Relaxed structures: C6H4F8N2O6

A uniaxial stress strained C6H4F8N2O6 along [100]. Positive strain is tensile. The atoms and the rest of the lattice relaxed, so that the only stress is the imposed one.

C6H4F8N2O6 (P-1), relaxed in HSE06+D3 (VASP):
{"group": "P-1", "cell": {"a": 5.022, "b": 6.321, "c": 9.01, "alpha": 87.22, "beta": 85.43, "gamma": 79.61}, "sites": [["C", "2i", 0.0057, 0.7171, 0.6568], ["C", "2i", 0.1066, 0.418, 0.4555], ["C", "2i", 0.227, 0.1402, 0.2581], ["F", "2i", 0.1586, 0.5849, 0.7514], ["F", "2i", 0.1716, 0.8369, 0.5785], ["F", "2i", 0.2429, 0.2787, 0.5532], ["F", "2i", 0.2848, 0.5261, 0.3778], ["H", "2i", 0.3255, 0.2393, 0.1763], ["H", "2i", 0.3725, 0.0582, 0.3345], ["N", "2i", 0.2951, 0.8294, 0.117], ["O", "2i", 0.1054, 0.9889, 0.1872], ["O", "2i", 0.1923, 0.7018, 0.0578], ["O", "2i", 0.468, 0.1621, 0.876]]}

C6H4F8N2O6 (P-1), relaxed in r2SCAN+D3(BJ) (our DFT code):
{"group": "P-1", "cell": {"a": 4.968, "b": 6.335, "c": 8.862, "alpha": 86.52, "beta": 85.95, "gamma": 79.69}, "sites": [["C", "2i", 0.0106, 0.7178, 0.6557], ["C", "2i", 0.1066, 0.4165, 0.4569], ["C", "2i", 0.2215, 0.138, 0.2591], ["F", "2i", 0.1654, 0.5856, 0.7532], ["F", "2i", 0.1784, 0.8362, 0.5744], ["F", "2i", 0.2403, 0.2774, 0.5592], ["F", "2i", 0.2896, 0.5212, 0.3775], ["H", "2i", 0.3213, 0.2362, 0.175], ["H", "2i", 0.3689, 0.0551, 0.3376], ["N", "2i", 0.2909, 0.8246, 0.1172], ["O", "2i", 0.0937, 0.9886, 0.1887], ["O", "2i", 0.1848, 0.6973, 0.0602], ["O", "2i", 0.4713, 0.1642, 0.8758]]}

C6H4F8N2O6 (P-1), -0.5% uniaxial strain along [100], relaxed in HSE06+D3 (VASP):
{"group": "P-1", "cell": {"a": 4.993, "b": 6.344, "c": 8.986, "alpha": 87.23, "beta": 85.72, "gamma": 79.53}, "sites": [["C", "2i", 0.0054, 0.7167, 0.6569], ["C", "2i", 0.1072, 0.4175, 0.4562], ["C", "2i", 0.2288, 0.1408, 0.2581], ["F", "2i", 0.1595, 0.5851, 0.7523], ["F", "2i", 0.172, 0.8361, 0.5787], ["F", "2i", 0.2418, 0.2783, 0.5551], ["F", "2i", 0.2883, 0.5239, 0.3793], ["H", "2i", 0.3264, 0.2393, 0.1755], ["H", "2i", 0.3766, 0.0601, 0.3347], ["N", "2i", 0.2975, 0.83, 0.1178], ["O", "2i", 0.1064, 0.989, 0.1881], ["O", "2i", 0.1942, 0.7018, 0.0595], ["O", "2i", 0.4644, 0.1602, 0.8762]]}

C6H4F8N2O6 (P-1), -0.5% uniaxial strain along [100], relaxed in rVV10 (our DFT code):
{"group": "P-1", "cell": {"a": 4.913, "b": 6.324, "c": 8.877, "alpha": 86.81, "beta": 87.86, "gamma": 79.52}, "sites": [["C", "2i", 0.0175, 0.7193, 0.6577], ["C", "2i", 0.1061, 0.4158, 0.4565], ["C", "2i", 0.2133, 0.1353, 0.2562], ["F", "2i", 0.1822, 0.5833, 0.7564], ["F", "2i", 0.1867, 0.8393, 0.5765], ["F", "2i", 0.2499, 0.2737, 0.56], ["F", "2i", 0.2891, 0.5232, 0.377], ["H", "2i", 0.3091, 0.2352, 0.172], ["H", "2i", 0.369, 0.0516, 0.3347], ["N", "2i", 0.2865, 0.8124, 0.1136], ["O", "2i", 0.0794, 0.9838, 0.1855], ["O", "2i", 0.1759, 0.68, 0.0596], ["O", "2i", 0.4716, 0.1709, 0.8805]]}

C6H4F8N2O6 (P-1), -0.5% uniaxial strain along [100], relaxed in r2SCAN+D3(BJ) (our DFT code):
{"group": "P-1", "cell": {"a": 4.945, "b": 6.341, "c": 8.861, "alpha": 86.43, "beta": 86.02, "gamma": 79.71}, "sites": [["C", "2i", 0.0104, 0.7171, 0.656], ["C", "2i", 0.1071, 0.4169, 0.4568], ["C", "2i", 0.2229, 0.1399, 0.2584], ["F", "2i", 0.1668, 0.5849, 0.7532], ["F", "2i", 0.1778, 0.8363, 0.5747], ["F", "2i", 0.242, 0.2776, 0.559], ["F", "2i", 0.2904, 0.5222, 0.3775], ["H", "2i", 0.3207, 0.2388, 0.1736], ["H", "2i", 0.3729, 0.0581, 0.3364], ["N", "2i", 0.2936, 0.826, 0.1177], ["O", "2i", 0.0951, 0.9894, 0.189], ["O", "2i", 0.1874, 0.698, 0.0614], ["O", "2i", 0.4678, 0.1615, 0.876]]}

C6H4F8N2O6 (P-1), -0.5% uniaxial strain along [100], relaxed in r2SCAN+rVV10 (our DFT code):
{"group": "P-1", "cell": {"a": 4.873, "b": 6.285, "c": 8.754, "alpha": 84.97, "beta": 84.64, "gamma": 80.11}, "sites": [["C", "2i", 0.0042, 0.7156, 0.6571], ["C", "2i", 0.1101, 0.4174, 0.457], ["C", "2i", 0.2355, 0.1419, 0.258], ["F", "2i", 0.1564, 0.5806, 0.7573], ["F", "2i", 0.1797, 0.8371, 0.5743], ["F", "2i", 0.2407, 0.2752, 0.5619], ["F", "2i", 0.3005, 0.5257, 0.3764], ["H", "2i", 0.3395, 0.2435, 0.1713], ["H", "2i", 0.3832, 0.0581, 0.3382], ["N", "2i", 0.3112, 0.8294, 0.1167], ["O", "2i", 0.1079, 0.9913, 0.1881], ["O", "2i", 0.2064, 0.7029, 0.0573], ["O", "2i", 0.4468, 0.1593, 0.8745]]}

C6H4F8N2O6 (P-1), -1% uniaxial strain along [100], relaxed in HSE06+D3 (VASP):
{"group": "P-1", "cell": {"a": 4.968, "b": 6.353, "c": 8.99, "alpha": 87.07, "beta": 85.47, "gamma": 79.77}, "sites": [["C", "2i", 0.0045, 0.7166, 0.6566], ["C", "2i", 0.1078, 0.4178, 0.4563], ["C", "2i", 0.2311, 0.1415, 0.259], ["F", "2i", 0.1576, 0.5856, 0.7523], ["F", "2i", 0.173, 0.8361, 0.5783], ["F", "2i", 0.2417, 0.2791, 0.5557], ["F", "2i", 0.2905, 0.5241, 0.3793], ["H", "2i", 0.3309, 0.2398, 0.1765], ["H", "2i", 0.3783, 0.0607, 0.3357], ["N", "2i", 0.2997, 0.8322, 0.1183], ["O", "2i", 0.108, 0.9902, 0.1888], ["O", "2i", 0.1956, 0.7049, 0.0594], ["O", "2i", 0.461, 0.1583, 0.8753]]}

C6H4F8N2O6 (P-1), -1% uniaxial strain along [100], relaxed in rVV10 (our DFT code):
{"group": "P-1", "cell": {"a": 4.888, "b": 6.328, "c": 8.881, "alpha": 86.82, "beta": 87.9, "gamma": 79.67}, "sites": [["C", "2i", 0.0174, 0.7194, 0.6576], ["C", "2i", 0.1065, 0.4159, 0.4567], ["C", "2i", 0.2144, 0.1354, 0.2565], ["F", "2i", 0.1825, 0.5838, 0.7564], ["F", "2i", 0.1876, 0.8395, 0.5765], ["F", "2i", 0.2504, 0.274, 0.5601], ["F", "2i", 0.2907, 0.5233, 0.3773], ["H", "2i", 0.311, 0.2352, 0.1724], ["H", "2i", 0.3706, 0.0521, 0.3351], ["N", "2i", 0.2874, 0.8131, 0.1139], ["O", "2i", 0.0795, 0.9842, 0.1856], ["O", "2i", 0.1763, 0.6807, 0.0597], ["O", "2i", 0.4695, 0.1699, 0.8801]]}

C6H4F8N2O6 (P-1), -1% uniaxial strain along [100], relaxed in r2SCAN+D3(BJ) (our DFT code):
{"group": "P-1", "cell": {"a": 4.92, "b": 6.342, "c": 8.865, "alpha": 86.45, "beta": 85.96, "gamma": 79.95}, "sites": [["C", "2i", 0.0103, 0.7171, 0.656], ["C", "2i", 0.1075, 0.4172, 0.4568], ["C", "2i", 0.2241, 0.1405, 0.2584], ["F", "2i", 0.1668, 0.5856, 0.7533], ["F", "2i", 0.1789, 0.8366, 0.5747], ["F", "2i", 0.2424, 0.2784, 0.5589], ["F", "2i", 0.2917, 0.523, 0.3775], ["H", "2i", 0.3234, 0.2395, 0.174], ["H", "2i", 0.374, 0.0586, 0.3364], ["N", "2i", 0.2945, 0.827, 0.1179], ["O", "2i", 0.0954, 0.9901, 0.1889], ["O", "2i", 0.1878, 0.699, 0.0612], ["O", "2i", 0.4657, 0.1605, 0.8754]]}

C6H4F8N2O6 (P-1), -1% uniaxial strain along [100], relaxed in r2SCAN+rVV10 (our DFT code):
{"group": "P-1", "cell": {"a": 4.849, "b": 6.288, "c": 8.76, "alpha": 84.95, "beta": 84.58, "gamma": 80.17}, "sites": [["C", "2i", 0.0035, 0.7157, 0.657], ["C", "2i", 0.1107, 0.4173, 0.4572], ["C", "2i", 0.2376, 0.1414, 0.2586], ["F", "2i", 0.155, 0.5809, 0.7576], ["F", "2i", 0.1808, 0.8368, 0.5744], ["F", "2i", 0.2409, 0.2754, 0.5623], ["F", "2i", 0.3025, 0.5255, 0.3767], ["H", "2i", 0.344, 0.2425, 0.1725], ["H", "2i", 0.3847, 0.0571, 0.3391], ["N", "2i", 0.3134, 0.8301, 0.1166], ["O", "2i", 0.1091, 0.9915, 0.1883], ["O", "2i", 0.2082, 0.704, 0.0569], ["O", "2i", 0.4435, 0.1585, 0.8746]]}

C6H4F8N2O6 (P-1), -1.5% uniaxial strain along [100], relaxed in rVV10 (our DFT code):
{"group": "P-1", "cell": {"a": 4.863, "b": 6.334, "c": 8.896, "alpha": 86.96, "beta": 88.08, "gamma": 79.73}, "sites": [["C", "2i", 0.0181, 0.7194, 0.6575], ["C", "2i", 0.1069, 0.4161, 0.4568], ["C", "2i", 0.2142, 0.1354, 0.2566], ["F", "2i", 0.1842, 0.584, 0.756], ["F", "2i", 0.1887, 0.8392, 0.5763], ["F", "2i", 0.252, 0.2751, 0.5603], ["F", "2i", 0.2918, 0.5235, 0.3779], ["H", "2i", 0.3112, 0.235, 0.1729], ["H", "2i", 0.3713, 0.0523, 0.3351], ["N", "2i", 0.2863, 0.8131, 0.1141], ["O", "2i", 0.0778, 0.9843, 0.1856], ["O", "2i", 0.1745, 0.6805, 0.06], ["O", "2i", 0.4693, 0.1699, 0.88]]}

C6H4F8N2O6 (P-1), -1.5% uniaxial strain along [100], relaxed in r2SCAN+D3(BJ) (our DFT code):
{"group": "P-1", "cell": {"a": 4.894, "b": 6.341, "c": 8.871, "alpha": 86.74, "beta": 86.6, "gamma": 79.84}, "sites": [["C", "2i", 0.0129, 0.7179, 0.656], ["C", "2i", 0.1074, 0.4168, 0.4569], ["C", "2i", 0.2212, 0.1391, 0.2587], ["F", "2i", 0.1721, 0.5864, 0.7532], ["F", "2i", 0.1806, 0.8369, 0.575], ["F", "2i", 0.2447, 0.278, 0.5589], ["F", "2i", 0.2914, 0.5221, 0.378], ["H", "2i", 0.3195, 0.2376, 0.1745], ["H", "2i", 0.3733, 0.0573, 0.3367], ["N", "2i", 0.29, 0.8248, 0.1179], ["O", "2i", 0.0906, 0.9886, 0.1889], ["O", "2i", 0.1817, 0.6958, 0.0622], ["O", "2i", 0.469, 0.1619, 0.8764]]}

C6H4F8N2O6 (P-1), -1.5% uniaxial strain along [100], relaxed in r2SCAN+rVV10 (our DFT code):
{"group": "P-1", "cell": {"a": 4.823, "b": 6.289, "c": 8.761, "alpha": 85.24, "beta": 85.04, "gamma": 80.17}, "sites": [["C", "2i", 0.0062, 0.7163, 0.6569], ["C", "2i", 0.1105, 0.4171, 0.4571], ["C", "2i", 0.2346, 0.1409, 0.2581], ["F", "2i", 0.1609, 0.5821, 0.757], ["F", "2i", 0.1824, 0.8374, 0.5742], ["F", "2i", 0.2427, 0.2754, 0.562], ["F", "2i", 0.3021, 0.5249, 0.3768], ["H", "2i", 0.339, 0.242, 0.1718], ["H", "2i", 0.3846, 0.0574, 0.3381], ["N", "2i", 0.3087, 0.8281, 0.1169], ["O", "2i", 0.1043, 0.9903, 0.1883], ["O", "2i", 0.2018, 0.7006, 0.0586], ["O", "2i", 0.4469, 0.1597, 0.8753]]}

C6H4F8N2O6 (P-1), -1.5% uniaxial strain along [100], other dimensions held, relaxed in HSE06+D3 (VASP):
{"group": "P-1", "cell": {"a": 4.946, "b": 6.337, "c": 9.016, "alpha": 86.28, "beta": 84.45, "gamma": 80.15}, "sites": [["C", "2i", 0.0012, 0.2851, 0.3434], ["C", "2i", 0.1096, 0.4188, 0.4565], ["C", "2i", 0.2403, 0.1435, 0.2607], ["F", "2i", 0.1468, 0.5829, 0.7535], ["F", "2i", 0.1725, 0.8353, 0.5789], ["F", "2i", 0.2402, 0.2789, 0.5561], ["F", "2i", 0.2956, 0.5274, 0.3798], ["H", "2i", 0.3467, 0.2429, 0.1793], ["H", "2i", 0.3824, 0.0607, 0.3386], ["N", "2i", 0.3115, 0.8381, 0.1185], ["O", "2i", 0.118, 0.9943, 0.189], ["O", "2i", 0.2091, 0.7136, 0.0567], ["O", "2i", 0.4484, 0.1542, 0.8724]]}

C6H4F8N2O6 (P-1), -1.5% uniaxial strain along [100], other dimensions held, relaxed in rVV10 (our DFT code):
{"group": "P-1", "cell": {"a": 4.863, "b": 6.328, "c": 8.866, "alpha": 86.43, "beta": 87.18, "gamma": 79.77}, "sites": [["C", "2i", 0.0135, 0.718, 0.6584], ["C", "2i", 0.108, 0.4165, 0.4565], ["C", "2i", 0.2217, 0.1382, 0.2555], ["F", "2i", 0.1769, 0.582, 0.7575], ["F", "2i", 0.1861, 0.8393, 0.5773], ["F", "2i", 0.2502, 0.2739, 0.5602], ["F", "2i", 0.295, 0.5249, 0.3772], ["H", "2i", 0.3192, 0.2389, 0.1709], ["H", "2i", 0.378, 0.0553, 0.3341], ["N", "2i", 0.2996, 0.8158, 0.1137], ["O", "2i", 0.0886, 0.9862, 0.1849], ["O", "2i", 0.1901, 0.6838, 0.0585], ["O", "2i", 0.4563, 0.1673, 0.8792]]}

C6H4F8N2O6 (P-1), -1.5% uniaxial strain along [100], other dimensions held, relaxed in r2SCAN+D3(BJ) (our DFT code):
{"group": "P-1", "cell": {"a": 4.9, "b": 6.386, "c": 8.833, "alpha": 84.94, "beta": 83.61, "gamma": 79.97}, "sites": [["C", "2i", 0.0014, 0.2845, 0.3455], ["C", "2i", 0.1109, 0.4172, 0.458], ["C", "2i", 0.2419, 0.1389, 0.2643], ["F", "2i", 0.1418, 0.584, 0.7566], ["F", "2i", 0.1797, 0.8312, 0.5722], ["F", "2i", 0.2358, 0.2787, 0.5634], ["F", "2i", 0.3039, 0.5214, 0.3773], ["H", "2i", 0.3567, 0.2349, 0.1802], ["H", "2i", 0.3794, 0.0533, 0.3461], ["N", "2i", 0.3149, 0.8363, 0.1185], ["O", "2i", 0.1137, 0.995, 0.1928], ["O", "2i", 0.2091, 0.716, 0.0575], ["O", "2i", 0.4437, 0.156, 0.8732]]}

C6H4F8N2O6 (P-1), -1.5% uniaxial strain along [100], other dimensions held, relaxed in r2SCAN+rVV10 (our DFT code):
{"group": "P-1", "cell": {"a": 4.826, "b": 6.281, "c": 8.764, "alpha": 84.7, "beta": 84.14, "gamma": 80.02}, "sites": [["C", "2i", 0.0001, 0.7161, 0.6566], ["C", "2i", 0.1121, 0.4168, 0.4576], ["C", "2i", 0.2432, 0.1378, 0.2613], ["F", "2i", 0.1473, 0.5809, 0.759], ["F", "2i", 0.1826, 0.8351, 0.5743], ["F", "2i", 0.2402, 0.2746, 0.5637], ["F", "2i", 0.3067, 0.5243, 0.3772], ["H", "2i", 0.3565, 0.2372, 0.1763], ["H", "2i", 0.3856, 0.051, 0.3434], ["N", "2i", 0.3182, 0.8299, 0.1161], ["O", "2i", 0.1133, 0.9906, 0.1896], ["O", "2i", 0.212, 0.7057, 0.0554], ["O", "2i", 0.4372, 0.16, 0.8754]]}
